Relaxed structures: ZnSiO3

Films of ZnSiO3 with (100) faces were cut to different thicknesses. Each has the bulk's composition, and bare surfaces. Indices refer to the conventional cell of the ordered crystal (C2/m). The in-plane lattice was held at the bulk's, and all atoms relaxed.

The (100) surface of ZnSiO3 (C2/m), 5.9 Å film, relaxed in PBEsol (VASP):
10
Lattice="2.8222 0 0 0 5.7266 0 0 0 18.3405" pbc="T T F"
O 0 3.78 7.139
O 1.411 1.46 7.471
Zn 0 0.118 7.639
Si 1.411 3.088 8
O 1.411 4.649 9.041
O 0 2.697 9.299
Si 0 4.259 10.34
Zn 1.411 1.501 10.702
O 0 0.16 10.869
O 1.411 3.567 11.202

The (100) surface of ZnSiO3 (C2/m), 11.8 Å film, relaxed in PBEsol (VASP):
20
Lattice="2.8222 0 0 0 5.7266 0 0 0 24.2194" pbc="T T F"
O 1.411 2.395 6.545
Zn 0 1.093 7.016
O 0 4.739 7.397
Si 1.411 3.618 7.833
O 0 2.631 8.512
O 1.411 4.065 9.762
O 1.411 1.684 10.323
Si 0 2.756 10.274
Zn 1.411 5.59 11.066
O 0 3.234 11.852
O 0 0.005 12.368
Zn 1.411 3.376 13.153
Si 0 0.484 13.945
O 1.411 1.555 13.897
O 1.411 4.9 14.457
O 0 0.608 15.707
Si 1.411 5.348 16.386
O 0 4.227 16.822
Zn 0 2.146 17.203
O 1.411 0.845 17.675

The (100) surface of ZnSiO3 (C2/m), 17.6 Å film, relaxed in PBEsol (VASP):
30
Lattice="2.8222 0 0 0 5.7266 0 0 0 30.0984" pbc="T T F"
O 1.411 2.414 6.554
Zn 0 1.113 7.023
O 0 4.759 7.401
Si 1.411 3.641 7.84
O 0 2.654 8.521
O 1.411 4.097 9.77
Si 0 2.786 10.278
O 1.411 1.724 10.354
Zn 1.411 5.59 11.128
O 0 3.331 11.854
O 0 0.225 12.379
Zn 1.411 3.061 13.13
Si 0 0.333 14.028
O 1.411 1.427 14.167
O 1.411 4.752 14.249
O 0 0.107 15.849
O 0 3.432 15.931
Si 1.411 4.526 16.071
Zn 0 1.798 16.969
O 1.411 4.634 17.72
O 1.411 1.528 18.245
Zn 0 4.996 18.97
O 0 3.136 19.745
Si 1.411 2.073 19.82
O 0 0.762 20.328
O 1.411 2.205 21.578
Si 0 1.218 22.258
O 1.411 0.1 22.697
Zn 1.411 3.746 23.076
O 0 2.445 23.545
